Computed properties of W2Mo2SiCN2 (P3m1)

W2Mo2SiCN2 was built from WMoCN (P3m1; itself made from MoN by substitution) by making a 1 + 1 superlattice of C and Si (0001) planes.

How was it computed?
The geometry is from PBE (VASP, 520 eV cutoff) under symmetry constraints. Values from the machine-learned potential MACE-MPA-0 follow a separate relaxation.

Computing times, on virtual CPUs of a shared server
Method | k-points | One run
PBE (VASP) | 15×15×3 | not given
r2SCAN (Quantum ESPRESSO) | 15×15×3 | 9 min on 12 CPUs
MACE-MPA-0 | n/a | under 1 s on 1 CPU
One run is the wall time to compute the 8-atom cell from scratch, at fixed geometry with those k-points, plus any analysis of its bands, orbitals and charges, which differs between methods.

The density of states is a broadened average over interpolated bands, and can be 20% or more from the value at the Fermi level itself. The formation energy's elemental references include diamond-cubic C.

Where are the atoms?
{"space_group": "P3m1 (No. 156)", "abc_angstrom": [2.895, 2.895, 12.582], "angles": [90, 90, 120], "sites": [["Si", "1b", 0.3333, 0.6667, 0.1262], ["C", "1b", 0.3333, 0.6667, 0.6245], ["N", "1c", 0.6667, 0.3333, 0.396], ["N", "1c", 0.6667, 0.3333, 0.8556], ["Mo", "1a", 0, 0, 0.2843], ["Mo", "1a", 0, 0, 0.7365], ["W", "1a", 0, 0, 0.9648], ["W", "1a", 0, 0, 0.512]]}

What does the calculation predict?
Method | Formation energy (eV/atom) | Volume per atom (Å³) | Bulk modulus (GPa) | Density of states within 0.4 eV of E_F (states/eV per atom)
PBE | −0.168 | 11.42 | n/a | 0.54
MACE-MPA-0 | −0.131 | 11.32 | 240 | n/a

It has no band gap in PBE, and the states at the Fermi level are mainly Mo d and W d.

What is known of its stability?
At 0 K, MACE-MPA-0 finds no imaginary vibration in a supercell of 32 atoms.